Relaxed structures: TiPdGe

Biaxial strain was applied to TiPdGe in the (100) plane. Positive strain is tensile. The atoms and the rest of the lattice relaxed, so that the only stress is the imposed one.

TiPdGe (Pnma), -0.5% biaxial strain in the (100) plane, relaxed in r2SCAN (VASP):
{"group": "Pnma", "cell": {"a": 6.434, "b": 3.826, "c": 7.517}, "sites": [["Ge", "4c", 0.2435, 0.25, 0.1244], ["Pd", "4c", 0.1427, 0.25, 0.4386], ["Ti", "4c", 0.0341, 0.25, 0.8175]]}

TiPdGe (Pnma), -0.5% biaxial strain in the (100) plane, relaxed in PBEsol (VASP):
{"group": "Pnma", "cell": {"a": 6.359, "b": 3.812, "c": 7.473}, "sites": [["Ge", "4c", 0.2431, 0.25, 0.1243], ["Pd", "4c", 0.1432, 0.25, 0.4394], ["Ti", "4c", 0.0346, 0.25, 0.8167]]}

TiPdGe (Pnma), -0.5% biaxial strain in the (100) plane, relaxed in LDA (GPAW):
{"group": "Pnma", "cell": {"a": 6.305, "b": 3.779, "c": 7.405}, "sites": [["Ge", "4c", 0.2429, 0.25, 0.1242], ["Pd", "4c", 0.1434, 0.25, 0.4394], ["Ti", "4c", 0.0347, 0.25, 0.8166]]}

TiPdGe (Pnma), -1% biaxial strain in the (100) plane, relaxed in r2SCAN (VASP):
{"group": "Pnma", "cell": {"a": 6.466, "b": 3.807, "c": 7.479}, "sites": [["Ge", "4c", 0.2437, 0.25, 0.1247], ["Pd", "4c", 0.1421, 0.25, 0.4388], ["Ti", "4c", 0.0337, 0.25, 0.8179]]}

TiPdGe (Pnma), -1% biaxial strain in the (100) plane, relaxed in PBEsol (VASP):
{"group": "Pnma", "cell": {"a": 6.393, "b": 3.793, "c": 7.436}, "sites": [["Ge", "4c", 0.2433, 0.25, 0.1245], ["Pd", "4c", 0.1425, 0.25, 0.4395], ["Ti", "4c", 0.0342, 0.25, 0.8172]]}

TiPdGe (Pnma), -1% biaxial strain in the (100) plane, relaxed in LDA (GPAW):
{"group": "Pnma", "cell": {"a": 6.338, "b": 3.76, "c": 7.368}, "sites": [["Ge", "4c", 0.2431, 0.25, 0.1244], ["Pd", "4c", 0.1427, 0.25, 0.4396], ["Ti", "4c", 0.0343, 0.25, 0.8171]]}

TiPdGe (Pnma), -1.5% biaxial strain in the (100) plane, relaxed in r2SCAN (VASP):
{"group": "Pnma", "cell": {"a": 6.5, "b": 3.787, "c": 7.441}, "sites": [["Ge", "4c", 0.2437, 0.25, 0.1248], ["Pd", "4c", 0.1414, 0.25, 0.4389], ["Ti", "4c", 0.0334, 0.25, 0.8183]]}

TiPdGe (Pnma), -1.5% biaxial strain in the (100) plane, relaxed in PBEsol (VASP):
{"group": "Pnma", "cell": {"a": 6.426, "b": 3.774, "c": 7.398}, "sites": [["Ge", "4c", 0.2435, 0.25, 0.1247], ["Pd", "4c", 0.1418, 0.25, 0.4397], ["Ti", "4c", 0.0338, 0.25, 0.8176]]}

TiPdGe (Pnma), -1.5% biaxial strain in the (100) plane, relaxed in LDA (GPAW):
{"group": "Pnma", "cell": {"a": 6.373, "b": 3.741, "c": 7.331}, "sites": [["Ge", "4c", 0.2432, 0.25, 0.1246], ["Pd", "4c", 0.142, 0.25, 0.4398], ["Ti", "4c", 0.0339, 0.25, 0.8176]]}

TiPdGe (Pnma), -1.5% biaxial strain in the (100) plane, other dimensions held, relaxed in r2SCAN (VASP):
{"group": "Pnma", "cell": {"a": 6.402, "b": 3.787, "c": 7.441}, "sites": [["Ge", "4c", 0.2432, 0.25, 0.1247], ["Pd", "4c", 0.1425, 0.25, 0.4388], ["Ti", "4c", 0.0341, 0.25, 0.8177]]}

TiPdGe (Pnma), -1.5% biaxial strain in the (100) plane, other dimensions held, relaxed in PBEsol (VASP):
{"group": "Pnma", "cell": {"a": 6.327, "b": 3.774, "c": 7.398}, "sites": [["Ge", "4c", 0.2426, 0.25, 0.1245], ["Pd", "4c", 0.143, 0.25, 0.4396], ["Ti", "4c", 0.0347, 0.25, 0.8169]]}

TiPdGe (Pnma), -1.5% biaxial strain in the (100) plane, other dimensions held, relaxed in LDA (GPAW):
{"group": "Pnma", "cell": {"a": 6.272, "b": 3.741, "c": 7.331}, "sites": [["Ge", "4c", 0.2424, 0.25, 0.1244], ["Pd", "4c", 0.1432, 0.25, 0.4396], ["Ti", "4c", 0.0347, 0.25, 0.8168]]}
